Computed properties of PdGeAs (F-43m)

PdGeAs was built from NiSiAs (F-43m; itself made from NiSi2 by substitution) by replacing Si by Ge, then replacing Ni by Pd.

LDA: plane-wave DFT, gave the structure
MACE-MPA-0: machine-learned potential, relaxed for itself
r2SCAN: meta-GGA DFT, relaxed for itself

Computing times, on virtual CPUs of a shared Intel Xeon (Granite Rapids) server
Method | k-points | One run
LDA | 12×12×12 | 28 s on 1 CPU
r2SCAN | 12×12×12 | 17 s on 1 CPU
MACE-MPA-0 | n/a | under 1 s on 1 CPU
One run is the wall time to compute the 3-atom cell from scratch, at fixed geometry with those k-points, plus any analysis of its bands, orbitals and charges, which differs between methods.

The density of states is a broadened average over interpolated bands, and can be 20% or more from the value at the Fermi level itself. LDA: This metal's shear constants change too much with the k-mesh or smearing to give. The Fermi velocity is from interpolated bands, which at times puts it 10 to 20% too low.

data_PdGeAs
_symmetry_space_group_name_H-M 'F-43m'
_symmetry_Int_Tables_number 216
_cell_length_a 5.978
_cell_length_b 5.978
_cell_length_c 5.978
_cell_angle_alpha 90
_cell_angle_beta 90
_cell_angle_gamma 90
loop_
_atom_site_label
_atom_site_fract_x
_atom_site_fract_y
_atom_site_fract_z
Ge1 0.25 0.25 0.75
Pd1 0 0 0
As1 0.25 0.25 0.25

Property | LDA | MACE-MPA-0 | r2SCAN
Formation energy (eV/atom) | −0.221 | −0.201 | −0.118
Volume per atom (Å³) | 17.81 | 18.89 | 18.60
Bulk modulus (GPa) | n/a | 83 | n/a
Density of states at E_F (states/eV per atom) | 0.53 | n/a | 0.53
Highest phonon at Γ (cm⁻¹) | 172 | 128 | 161
Mean Fermi velocity (10⁵ m/s) | 7.3 | n/a | 7.4

It has no band gap in LDA.

At 0 K, MACE-MPA-0 finds no imaginary vibration in a supercell of 24 atoms.